Relaxed structures: B2NAs

Biaxial strain was applied to B2NAs in the (001) plane. Positive strain is tensile. Indices refer to the conventional cell of the ordered crystal (P-4m2). The atoms and the rest of the lattice relaxed, so that the only stress is the imposed one.

B2NAs (P-4m2), relaxed in optB86b-vdW (VASP):
{"group": "P-4m2", "cell": {"a": 2.994, "c": 4.301}, "sites": [["As", "1b", 0.5, 0.5, 0], ["B", "2g", 0, 0.5, 0.304], ["N", "1d", 0, 0, 0.5]]}

B2NAs (P-4m2), -2% biaxial strain in the (001) plane, relaxed in r2SCAN (VASP):
{"group": "P-4m2", "cell": {"a": 2.931, "c": 4.317}, "sites": [["As", "1b", 0.5, 0.5, 0], ["B", "2g", 0, 0.5, 0.3034], ["N", "1d", 0, 0, 0.5]]}

B2NAs (P-4m2), -2% biaxial strain in the (001) plane, relaxed in PBEsol (Quantum ESPRESSO):
{"group": "P-4m2", "cell": {"a": 2.916, "c": 4.319}, "sites": [["As", "1b", 0.5, 0.5, 0], ["B", "2g", 0, 0.5, 0.3073], ["N", "1d", 0, 0, 0.5]]}

B2NAs (P-4m2), -2% biaxial strain in the (001) plane, relaxed in optB86b-vdW (VASP):
{"group": "P-4m2", "cell": {"a": 2.934, "c": 4.341}, "sites": [["As", "1b", 0.5, 0.5, 0], ["B", "2g", 0, 0.5, 0.3056], ["N", "1d", 0, 0, 0.5]]}

B2NAs (P-4m2), -2% biaxial strain in the (001) plane, relaxed in r2SCAN+rVV10 (VASP):
{"group": "P-4m2", "cell": {"a": 2.927, "c": 4.313}, "sites": [["As", "1b", 0.5, 0.5, 0], ["B", "2g", 0, 0.5, 0.3038], ["N", "1d", 0, 0, 0.5]]}

B2NAs (P-4m2), -2% biaxial strain in the (001) plane, relaxed in LDA (SIESTA):
{"group": "P-4m2", "cell": {"a": 2.896, "c": 4.299}, "sites": [["As", "1b", 0.5, 0.5, 0], ["B", "2g", 0, 0.5, 0.3074], ["N", "1d", 0, 0, 0.5]]}

B2NAs (P-4m2), -1% biaxial strain in the (001) plane, relaxed in r2SCAN (VASP):
{"group": "P-4m2", "cell": {"a": 2.961, "c": 4.298}, "sites": [["As", "1b", 0.5, 0.5, 0], ["B", "2g", 0, 0.5, 0.3026], ["N", "1d", 0, 0, 0.5]]}

B2NAs (P-4m2), -1% biaxial strain in the (001) plane, relaxed in PBEsol (Quantum ESPRESSO):
{"group": "P-4m2", "cell": {"a": 2.946, "c": 4.299}, "sites": [["As", "1b", 0.5, 0.5, 0], ["B", "2g", 0, 0.5, 0.3064], ["N", "1d", 0, 0, 0.5]]}

B2NAs (P-4m2), -1% biaxial strain in the (001) plane, relaxed in optB86b-vdW (VASP):
{"group": "P-4m2", "cell": {"a": 2.964, "c": 4.321}, "sites": [["As", "1b", 0.5, 0.5, 0], ["B", "2g", 0, 0.5, 0.3048], ["N", "1d", 0, 0, 0.5]]}

B2NAs (P-4m2), -1% biaxial strain in the (001) plane, relaxed in r2SCAN+rVV10 (VASP):
{"group": "P-4m2", "cell": {"a": 2.957, "c": 4.294}, "sites": [["As", "1b", 0.5, 0.5, 0], ["B", "2g", 0, 0.5, 0.303], ["N", "1d", 0, 0, 0.5]]}

B2NAs (P-4m2), -1% biaxial strain in the (001) plane, relaxed in LDA (SIESTA):
{"group": "P-4m2", "cell": {"a": 2.926, "c": 4.28}, "sites": [["As", "1b", 0.5, 0.5, 0], ["B", "2g", 0, 0.5, 0.3068], ["N", "1d", 0, 0, 0.5]]}

B2NAs (P-4m2), +1% biaxial strain in the (001) plane, relaxed in r2SCAN (VASP):
{"group": "P-4m2", "cell": {"a": 3.021, "c": 4.26}, "sites": [["As", "1b", 0.5, 0.5, 0], ["B", "2g", 0, 0.5, 0.301], ["N", "1d", 0, 0, 0.5]]}

B2NAs (P-4m2), +1% biaxial strain in the (001) plane, relaxed in PBEsol (Quantum ESPRESSO):
{"group": "P-4m2", "cell": {"a": 3.005, "c": 4.258}, "sites": [["As", "1b", 0.5, 0.5, 0], ["B", "2g", 0, 0.5, 0.3048], ["N", "1d", 0, 0, 0.5]]}

B2NAs (P-4m2), +1% biaxial strain in the (001) plane, relaxed in optB86b-vdW (VASP):
{"group": "P-4m2", "cell": {"a": 3.024, "c": 4.281}, "sites": [["As", "1b", 0.5, 0.5, 0], ["B", "2g", 0, 0.5, 0.3032], ["N", "1d", 0, 0, 0.5]]}

B2NAs (P-4m2), +1% biaxial strain in the (001) plane, relaxed in r2SCAN+rVV10 (VASP):
{"group": "P-4m2", "cell": {"a": 3.017, "c": 4.256}, "sites": [["As", "1b", 0.5, 0.5, 0], ["B", "2g", 0, 0.5, 0.3013], ["N", "1d", 0, 0, 0.5]]}

B2NAs (P-4m2), +2% biaxial strain in the (001) plane, relaxed in r2SCAN (VASP):
{"group": "P-4m2", "cell": {"a": 3.051, "c": 4.241}, "sites": [["As", "1b", 0.5, 0.5, 0], ["B", "2g", 0, 0.5, 0.3001], ["N", "1d", 0, 0, 0.5]]}

B2NAs (P-4m2), +2% biaxial strain in the (001) plane, relaxed in PBEsol (Quantum ESPRESSO):
{"group": "P-4m2", "cell": {"a": 3.035, "c": 4.237}, "sites": [["As", "1b", 0.5, 0.5, 0], ["B", "2g", 0, 0.5, 0.304], ["N", "1d", 0, 0, 0.5]]}

B2NAs (P-4m2), +2% biaxial strain in the (001) plane, relaxed in optB86b-vdW (VASP):
{"group": "P-4m2", "cell": {"a": 3.054, "c": 4.261}, "sites": [["As", "1b", 0.5, 0.5, 0], ["B", "2g", 0, 0.5, 0.3023], ["N", "1d", 0, 0, 0.5]]}

B2NAs (P-4m2), +2% biaxial strain in the (001) plane, relaxed in r2SCAN+rVV10 (VASP):
{"group": "P-4m2", "cell": {"a": 3.047, "c": 4.236}, "sites": [["As", "1b", 0.5, 0.5, 0], ["B", "2g", 0, 0.5, 0.3005], ["N", "1d", 0, 0, 0.5]]}

B2NAs (P-4m2), +2% biaxial strain in the (001) plane, relaxed in LDA (SIESTA):
{"group": "P-4m2", "cell": {"a": 3.014, "c": 4.22}, "sites": [["As", "1b", 0.5, 0.5, 0], ["B", "2g", 0, 0.5, 0.3047], ["N", "1d", 0, 0, 0.5]]}

B2NAs (P-4m2), +2% biaxial strain in the (001) plane, other dimensions held, relaxed in r2SCAN (VASP):
{"group": "P-4m2", "cell": {"a": 3.051, "c": 4.279}, "sites": [["As", "1b", 0.5, 0.5, 0], ["B", "2g", 0, 0.5, 0.2998], ["N", "1d", 0, 0, 0.5]]}

B2NAs (P-4m2), +2% biaxial strain in the (001) plane, other dimensions held, relaxed in PBEsol (Quantum ESPRESSO):
{"group": "P-4m2", "cell": {"a": 3.035, "c": 4.279}, "sites": [["As", "1b", 0.5, 0.5, 0], ["B", "2g", 0, 0.5, 0.3036], ["N", "1d", 0, 0, 0.5]]}

B2NAs (P-4m2), +2% biaxial strain in the (001) plane, other dimensions held, relaxed in optB86b-vdW (VASP):
{"group": "P-4m2", "cell": {"a": 3.054, "c": 4.301}, "sites": [["As", "1b", 0.5, 0.5, 0], ["B", "2g", 0, 0.5, 0.3019], ["N", "1d", 0, 0, 0.5]]}

B2NAs (P-4m2), +2% biaxial strain in the (001) plane, other dimensions held, relaxed in r2SCAN+rVV10 (VASP):
{"group": "P-4m2", "cell": {"a": 3.047, "c": 4.275}, "sites": [["As", "1b", 0.5, 0.5, 0], ["B", "2g", 0, 0.5, 0.3001], ["N", "1d", 0, 0, 0.5]]}

B2NAs (P-4m2), +2% biaxial strain in the (001) plane, other dimensions held, relaxed in LDA (SIESTA):
{"group": "P-4m2", "cell": {"a": 3.014, "c": 4.26}, "sites": [["As", "1b", 0.5, 0.5, 0], ["B", "2g", 0, 0.5, 0.3043], ["N", "1d", 0, 0, 0.5]]}
